NiLa3O (Pm-3m)

NiLa3O was built from MgLa3O (Pm-3m) by replacing Mg by Ni.

Our DFT code relaxed the cell in r2SCAN, with our DFT code's soft PAW datasets, plane waves to 500 eV, Gaussian smearing of 0.1 eV. A copy was also relaxed with the hybrid HSE06 (our DFT code), PBEsol (VASP) and the machine-learned potential SevenNet-l3i5.

Computing times, on virtual CPUs of a shared AMD EPYC server
Method | k-points | One run
r2SCAN (our DFT code) | 7×7×7 | 27 s on 1 CPU
r2SCAN (VASP) | 7×7×7 | not given
PBEsol (VASP) | 7×7×7 | not given
SCAN (VASP) | 7×7×7 | not given
HSE06 (our DFT code) | 6×6×6 | 37 s on 2 CPUs
HSE12s (our DFT code) | 6×6×6 | 35 s on 2 CPUs
SevenNet-l3i5 | n/a | under 1 s on 1 CPU
One run is the wall time to compute the 5-atom cell from scratch, at fixed geometry with those k-points, plus any analysis of its bands, orbitals and charges, which differs between methods.

A machine-learned potential finds that this structure, once disturbed, distorts and gains at least 206 meV per atom. The properties listed below are for a state with no moment on Ni. HSE06 tends to make a metal's bands too wide and its moments too large, so a GGA is often nearer to measurement. The density of states is a broadened average over interpolated bands, and can be 20% or more from the value at the Fermi level itself.

The crystal is cubic, Pm-3m (No. 221), with a = 4.954 Å. Its sites are O 1b (1/2, 1/2, 1/2); Ni 1a (0, 0, 0); La 3c (0, 1/2, 1/2).

Property | r2SCAN | HSE06 | PBEsol | SevenNet-l3i5
Formation energy (eV/atom) | −1.080 | −1.000 | −1.049 | n/a
Volume per atom (Å³) | 24.31 | 24.28 | 23.27 | 25.75
Bulk modulus (GPa) | n/a | 70 | n/a | 47
Density of states at E_F (states/eV per atom) | 1.22 | 0.91 | 1.29 | n/a
Highest phonon at Γ (cm⁻¹) | 386 | 392 | 411 | 266

It has no band gap in r2SCAN, and the states at the Fermi level are mainly La d and Ni d. It has none in HSE06 or HSE12s either.

At 0 K, r2SCAN finds it unstable, with imaginary vibration at the zone centre (down to 62i cm⁻¹).